Relaxed structures: Ca3CoIn3Sn2

In Ca3CoIn3Sn2, one Sn atom in 6 was replaced by Mg or Cd. All runs used one cell of 27 atoms, in which the atoms and the lattice relaxed.

Ca3CoIn3Sn2 (P-62m), relaxed in r2SCAN:
{"group": "P-62m", "cell": {"a": 8.045, "c": 3.945}, "sites": [["Ca", "3g", 0, 0.6137, 0.5], ["Co", "1b", 0, 0, 0.5], ["In", "3f", 0, 0.2301, 0], ["Sn", "2c", "1/3", "2/3", 0]]}

Ca3CoIn3Sn2 (P-62m), relaxed in PBEsol:
{"group": "P-62m", "cell": {"a": 7.984, "c": 3.876}, "sites": [["Ca", "3f", 0, 0.614, 0], ["Co", "1a", 0, 0, 0], ["In", "3g", 0, 0.2324, 0.5], ["Sn", "2d", "1/3", "2/3", 0.5]]}

Ca3CoIn3Sn2 (P-62m), relaxed in r2SCAN+SOC:
{"group": "P-62m", "cell": {"a": 8.043, "c": 3.942}, "sites": [["Ca", "3g", 0, 0.6136, 0.5], ["Co", "1b", 0, 0, 0.5], ["In", "3f", 0, 0.2301, 0], ["Sn", "2c", "1/3", "2/3", 0]]}

Ca3CoIn3Sn2 (P-62m), relaxed in HSE06:
{"group": "P-62m", "cell": {"a": 8.057, "c": 3.934}, "sites": [["Ca", "3g", 0, 0.6153, 0.5], ["Co", "1b", 0, 0, 0.5], ["In", "3f", 0, 0.2307, 0], ["Sn", "2c", "1/3", "2/3", 0]]}

Ca3CoIn3Sn2 (started in P-62m), relaxed in HSE12s:
{"group": "P31m", "cell": {"a": 8.024, "c": 3.98}, "sites": [["Ca", "3c", 0, 0.6165, 0], ["Co", "1a", 0, 0, 0.0001], ["In", "3c", 0, 0.2313, 0.5], ["Sn", "2b", "1/3", "2/3", 0.5]]}

Mg substituting for Sn in Ca3CoIn3Sn2 (P-62m), 1 in 6, relaxed in r2SCAN:
{"group": "R3", "cell": {"a": 13.888, "c": 11.928}, "sites": [["Ca", "9b", 0.0696, 0.1946, 0.6635], ["Ca", "9b", 0.0741, 0.2034, 0.0039], ["Ca", "9b", 0.0837, 0.2182, 0.3328], ["Co", "9b", 0.0002, 0.6702, 0.6664], ["In", "9b", 0.1521, 0.7387, 0.5038], ["In", "9b", 0.154, 0.7415, 0.1611], ["In", "9b", 0.1577, 0.744, 0.834], ["Mg", "3a", 0, 0, 0.1863], ["Sn", "3a", 0, 0, 0.4725], ["Sn", "3a", 0, 0, 0.8441], ["Sn", "9b", 0.0014, 0.3302, 0.8335]]}

Mg substituting for Sn in Ca3CoIn3Sn2 (P-62m), 1 in 6, relaxed in PBEsol:
{"group": "R3", "cell": {"a": 13.793, "c": 11.703}, "sites": [["Ca", "9b", 0.0697, 0.1946, 0.666], ["Ca", "9b", 0.0772, 0.2077, 0.0027], ["Ca", "9b", 0.0812, 0.2136, 0.3315], ["Co", "9b", 0.0036, 0.6679, 0.3334], ["In", "9b", 0.1536, 0.7414, 0.5042], ["In", "9b", 0.1559, 0.7422, 0.1632], ["In", "9b", 0.1586, 0.7439, 0.8323], ["Mg", "3a", 0, 0, 0.1736], ["Sn", "3a", 0, 0, 0.4777], ["Sn", "3a", 0, 0, 0.849], ["Sn", "9b", 0.0031, 0.3363, 0.5]]}

Mg substituting for Sn in Ca3CoIn3Sn2 (P-62m), 1 in 6, relaxed in r2SCAN+SOC:
{"group": "R3", "cell": {"a": 13.882, "c": 11.928}, "sites": [["Ca", "9b", 0.0695, 0.1946, 0.3301], ["Ca", "9b", 0.0739, 0.2033, 0.6706], ["Ca", "9b", 0.0837, 0.2184, 0.9996], ["Co", "9b", 0.0002, 0.6702, 0.333], ["In", "9b", 0.1521, 0.7386, 0.1704], ["In", "9b", 0.1539, 0.7414, 0.8278], ["In", "9b", 0.1576, 0.744, 0.5007], ["Mg", "3a", 0, 0, 0.8534], ["Sn", "3a", 0, 0, 0.1391], ["Sn", "3a", 0, 0, 0.5105], ["Sn", "9b", 0.0015, 0.3302, 0.5001]]}

Mg substituting for Sn in Ca3CoIn3Sn2 (P-62m), 1 in 6, relaxed in HSE06:
{"group": "R3", "cell": {"a": 13.876, "c": 11.981}, "sites": [["Ca", "9b", 0.0701, 0.1942, 0.3297], ["Ca", "9b", 0.0738, 0.2021, 0.6714], ["Ca", "9b", 0.0852, 0.2194, 0.9995], ["Co", "9b", 0.0037, 0.667, 0.9994], ["In", "9b", 0.1526, 0.7386, 0.1705], ["In", "9b", 0.1545, 0.7418, 0.8271], ["In", "9b", 0.1565, 0.745, 0.5008], ["Mg", "3a", 0, 0, 0.8563], ["Sn", "3a", 0, 0, 0.1376], ["Sn", "3a", 0, 0, 0.5099], ["Sn", "9b", 0.0015, 0.3299, 0.5003]]}

Cd substituting for Sn in Ca3CoIn3Sn2 (P-62m), 1 in 6, relaxed in r2SCAN:
{"group": "R3", "cell": {"a": 13.843, "c": 11.95}, "sites": [["Ca", "9b", 0.0707, 0.1961, 0.6636], ["Ca", "9b", 0.0722, 0.1997, 0.0056], ["Ca", "9b", 0.0809, 0.2133, 0.3309], ["Cd", "3a", 0, 0, 0.1835], ["Co", "9b", 0.0006, 0.6693, 0.6664], ["In", "9b", 0.1525, 0.7398, 0.5024], ["In", "9b", 0.1536, 0.7421, 0.1621], ["In", "9b", 0.1567, 0.7455, 0.8351], ["Sn", "3a", 0, 0, 0.4779], ["Sn", "3a", 0, 0, 0.8402], ["Sn", "9b", 0.0004, 0.3297, 0.8334]]}

Cd substituting for Sn in Ca3CoIn3Sn2 (P-62m), 1 in 6, relaxed in PBEsol:
{"group": "R3", "cell": {"a": 13.748, "c": 11.725}, "sites": [["Ca", "9b", 0.0713, 0.1969, 0.6634], ["Ca", "9b", 0.072, 0.1993, 0.0059], ["Ca", "9b", 0.0806, 0.213, 0.3307], ["Cd", "3a", 0, 0, 0.1837], ["Co", "9b", 0.0007, 0.6694, 0.6665], ["In", "9b", 0.1543, 0.7408, 0.5023], ["In", "9b", 0.1553, 0.7432, 0.162], ["In", "9b", 0.1582, 0.7458, 0.8355], ["Sn", "3a", 0, 0, 0.4782], ["Sn", "3a", 0, 0, 0.8392], ["Sn", "9b", 0.0003, 0.3295, 0.8334]]}

Cd substituting for Sn in Ca3CoIn3Sn2 (P-62m), 1 in 6, relaxed in r2SCAN+SOC:
{"group": "R3", "cell": {"a": 13.838, "c": 11.945}, "sites": [["Ca", "9b", 0.0704, 0.196, 0.3299], ["Ca", "9b", 0.0716, 0.1992, 0.6725], ["Ca", "9b", 0.081, 0.2138, 0.9977], ["Cd", "3a", 0, 0, 0.8514], ["Co", "9b", 0.0008, 0.6695, 0.3331], ["In", "9b", 0.1529, 0.7397, 0.1691], ["In", "9b", 0.1538, 0.7421, 0.8284], ["In", "9b", 0.1565, 0.7456, 0.5019], ["Sn", "3a", 0, 0, 0.144], ["Sn", "3a", 0, 0, 0.5063], ["Sn", "9b", 0.0006, 0.3296, 0.5001]]}

Cd substituting for Sn in Ca3CoIn3Sn2 (P-62m), 1 in 6, relaxed in HSE06:
{"group": "R3", "cell": {"a": 13.844, "c": 11.995}, "sites": [["Ca", "9b", 0.071, 0.1954, 0.3294], ["Ca", "9b", 0.0719, 0.1987, 0.6728], ["Ca", "9b", 0.0831, 0.2159, 0.9981], ["Cd", "3a", 0, 0, 0.8547], ["Co", "9b", 0.0004, 0.6696, 0.3329], ["In", "9b", 0.1533, 0.7396, 0.1694], ["In", "9b", 0.1542, 0.7422, 0.8276], ["In", "9b", 0.1557, 0.7462, 0.5022], ["Sn", "3a", 0, 0, 0.1413], ["Sn", "3a", 0, 0, 0.506], ["Sn", "9b", 0.0008, 0.3295, 0.5003]]}

Cd substituting for Sn in Ca3CoIn3Sn2 (P-62m), 1 in 6, relaxed in HSE12s (doubtful: it relaxed to a cell whose proportions differ from the given one's by over 8%):
{"group": "R3", "cell": {"a": 13.371, "c": 13.269}, "sites": [["Ca", "9b", 0.0662, 0.1952, 0.3335], ["Ca", "9b", 0.0697, 0.2086, 0.6682], ["Ca", "9b", 0.0762, 0.2098, 0.9957], ["Cd", "3a", 0, 0, 0.8325], ["Co", "9b", 0.0005, 0.6668, 0.0017], ["In", "9b", 0.1541, 0.7461, 0.4966], ["In", "9b", 0.1543, 0.7405, 0.1742], ["In", "9b", 0.1602, 0.7456, 0.8334], ["Sn", "3a", 0, 0, 0.1524], ["Sn", "3a", 0, 0, 0.5096], ["Sn", "9b", 0.0002, 0.3387, 0.8318]]}
